Relaxed structures: Be3Ti

A uniaxial stress strained Be3Ti along [11-20]. Positive strain is tensile. The atoms and the rest of the lattice relaxed, so that the only stress is the imposed one.

Be3Ti (R-3m), +0.8% uniaxial strain along [11-20], spin-polarized, relaxed in PBEsol:
{"group": "C2/m", "cell": {"a": 7.681, "b": 4.479, "c": 7.478, "beta": 110.03}, "sites": [["Be", "2d", 0, 0.5, 0.5], ["Be", "4i", 0.083, 0.5, 0.2448], ["Be", "4i", 0.1646, 0.5, 0.9978], ["Be", "8j", 0.1696, 0.2481, 0.7567], ["Ti", "2a", 0, 0, 0], ["Ti", "4i", 0.1423, 0, 0.4276]]}

Be3Ti (R-3m), +1.6% uniaxial strain along [11-20], spin-polarized, relaxed in PBEsol:
{"group": "C2/m", "cell": {"a": 7.666, "b": 4.515, "c": 7.469, "beta": 110.03}, "sites": [["Be", "2d", 0, 0.5, 0.5], ["Be", "4i", 0.0835, 0.5, 0.2458], ["Be", "4i", 0.1633, 0.5, 0.9979], ["Be", "8j", 0.1698, 0.2482, 0.7571], ["Ti", "2a", 0, 0, 0], ["Ti", "4i", 0.142, 0, 0.4272]]}

Be3Ti (R-3m), +2.4% uniaxial strain along [11-20], spin-polarized, relaxed in PBEsol:
{"group": "C2/m", "cell": {"a": 7.652, "b": 4.551, "c": 7.46, "beta": 110.03}, "sites": [["Be", "2d", 0, 0.5, 0.5], ["Be", "4i", 0.084, 0.5, 0.2469], ["Be", "4i", 0.1621, 0.5, 0.9979], ["Be", "8j", 0.17, 0.2483, 0.7574], ["Ti", "2a", 0, 0, 0], ["Ti", "4i", 0.1415, 0, 0.4268]]}

Be3Ti (R-3m), +2.4% uniaxial strain along [11-20], other dimensions held, spin-polarized, relaxed in PBEsol:
{"group": "C2/m", "cell": {"a": 7.697, "b": 4.551, "c": 7.487, "beta": 110.04}, "sites": [["Be", "2d", 0, 0.5, 0.5], ["Be", "4i", 0.0837, 0.5, 0.2464], ["Be", "4i", 0.1628, 0.5, 0.9979], ["Be", "8j", 0.1698, 0.2481, 0.7571], ["Ti", "2a", 0, 0, 0], ["Ti", "4i", 0.1418, 0, 0.427]]}
